Relaxed structures: HfTiSSe2Te

Shear strain was applied to HfTiSSe2Te between [001] and [010]. The strain is the decrease of the right angle between them, in hundredths of a radian. Indices refer to the conventional cell of the ordered crystal (Pm). Only the atoms relaxed in the strained cells.

HfTiSSe2Te (Pm), +2.25% shear strain between [001] and [010], relaxed in r2SCAN+D3(BJ) (VASP) (doubtful: the cells may differ in a second way, such as a distortion that only some of them made, so their differences needn't come from the stated change):
6
Lattice="-0.0891 -0.0009 -6.3512 0.0409 3.659 0.0001 6.3671 0.0721 0.0132" pbc="T T T"
S 0.941 1.85 -4.984
Te 4.252 3.677 -4.565
Se 6.359 3.71 -1.555
Se 3.28 1.859 -1.511
Ti 5.37 1.952 -0.045
Hf 2.089 3.669 0.004

HfTiSSe2Te (Pm), +2.25% shear strain between [001] and [010], relaxed in rev-vdW-DF2 (VASP) (doubtful: the cells may differ in a second way, such as a distortion that only some of them made, so their differences needn't come from the stated change):
6
Lattice="-0.0748 -0.0009 -6.3231 0.0407 3.6245 0 6.3389 0.0714 -0.0009" pbc="T T T"
Hf 2.004 3.634 -6.318
S 0.946 1.834 -4.924
Te 4.248 3.642 -4.517
Se 6.328 3.677 -1.602
Se 3.266 1.841 -1.55
Ti 5.352 1.929 -0.062

HfTiSSe2Te (Pm), +4.5% shear strain between [001] and [010], relaxed in r2SCAN+D3(BJ) (VASP) (doubtful: the cells may differ in a second way, such as a distortion that only some of them made, so their differences needn't come from the stated change):
6
Lattice="-0.0891 -0.0017 -6.3512 0.0818 3.659 0.0002 6.3671 0.1442 0.0132" pbc="T T T"
Hf 2.038 3.684 -6.345
S 0.962 1.87 -4.982
Te 4.291 3.73 -4.564
Se 6.401 3.774 -1.557
Se 3.302 1.885 -1.51
Ti 5.392 2.022 -0.048

HfTiSSe2Te (Pm), +4.5% shear strain between [001] and [010], relaxed in rev-vdW-DF2 (VASP) (doubtful: the cells may differ in a second way, such as a distortion that only some of them made, so their differences needn't come from the stated change):
6
Lattice="-0.0748 -0.0017 -6.3231 0.0814 3.6245 0 6.3389 0.1429 -0.0009" pbc="T T T"
Hf 2.042 3.649 -6.317
S 0.967 1.857 -4.923
Te 4.287 3.695 -4.515
Se 6.372 3.736 -1.605
Se 3.288 1.866 -1.548
Ti 5.372 2.002 -0.064

HfTiSSe2Te (Pm), +6.75% shear strain between [001] and [010], relaxed in r2SCAN+D3(BJ) (VASP) (doubtful: the cells may differ in a second way, such as a distortion that only some of them made, so their differences needn't come from the stated change):
6
Lattice="-0.0891 -0.0026 -6.3512 0.1227 3.659 0.0003 6.3671 0.2164 0.0132" pbc="T T T"
Hf 2.074 3.699 -6.342
S 0.982 1.891 -4.981
Te 4.33 3.784 -4.563
Se 6.446 3.837 -1.56
Se 3.325 1.91 -1.509
Ti 5.412 2.093 -0.053

HfTiSSe2Te (Pm), +6.75% shear strain between [001] and [010], relaxed in rev-vdW-DF2 (VASP) (doubtful: the cells may differ in a second way, such as a distortion that only some of them made, so their differences needn't come from the stated change):
6
Lattice="-0.0748 -0.0026 -6.3231 0.1221 3.6245 0 6.3389 0.2143 -0.0009" pbc="T T T"
Hf 2.077 3.665 -6.314
S 0.988 1.877 -4.92
Te 4.327 3.746 -4.515
Se 6.417 3.798 -1.608
Se 3.312 1.892 -1.547
Ti 5.391 2.074 -0.068
